Monoclinic CaZn3Ge2 from first principles

The starting structure is a calculated one from the Alexandria database (agm003424764).

How was it computed?
The geometry is from r2SCAN (our DFT code, 500 eV cutoff) under symmetry constraints. Single-point runs followed with LDA (VASP). Values from PBEsol (our DFT code) and the machine-learned potential PET-OMAD-S follow a separate relaxation.

Computing times, on virtual CPUs of a shared AMD EPYC server
Method | k-points | One run
r2SCAN (our DFT code) | 8×5×8 | 1.9 min on 2 CPUs
r2SCAN (GPAW) | 8×5×8 | not given
PBEsol (our DFT code) | 8×5×8 | 1.9 min on 1 CPU
LDA (VASP) | 8×5×8 | not given
r2SCAN-L (VASP) | 8×5×8 | not given
r2SCAN+SOC (our DFT code) | 8×5×8 | 88 s on 6 CPUs
HSE06 (our DFT code) | 8×5×8 | 58 s on 16 CPUs
PET-OMAD-S | n/a | under 1 s on 1 CPU
One run is the wall time to compute the 12-atom cell from scratch, at fixed geometry with those k-points, plus any analysis of its bands, orbitals and charges, which differs between methods.

The density of states is a broadened average over interpolated bands, and can be 20% or more from the value at the Fermi level itself.

Where are the atoms?
Monoclinic, C2/m (No. 12), with a = 16.025 Å, b = 4.072 Å, c = 7.572 Å, β = 115.1°
Ca 4i (0.1430, 0, 0.056)
Zn 4i (0.0474, 0, 0.399), 4i (0.3169, 0, 0.554), 4i (0.4024, 0, 0.325)
Ge 4i (0.2060, 0, 0.709), 4i (0.5144, 0, 0.178)

What is known of its stability?
At 0 K, PBEsol finds no imaginary vibration at the zone centre.

What does the calculation predict?
Formation energy (eV/atom): r2SCAN gives −0.257, PBEsol gives −0.246, PET-OMAD-S gives −0.255
Volume per atom (Å³): r2SCAN gives 18.64, PBEsol gives 18.24, PET-OMAD-S gives 18.24
Bulk modulus (GPa): PBEsol gives 63, PET-OMAD-S gives 62
Density of states within 0.4 eV of E_F (states/eV per atom): r2SCAN gives 0.20, PBEsol gives 0.25, LDA gives 0.25
Shear modulus (GPa): PBEsol gives 18, PET-OMAD-S gives 21
Debye temperature from elasticity (K): PBEsol gives 223, PET-OMAD-S gives 240
Highest phonon at Γ (cm⁻¹): PBEsol gives 238, PET-OMAD-S gives 232

It has no band gap in r2SCAN. It has none in HSE06 either.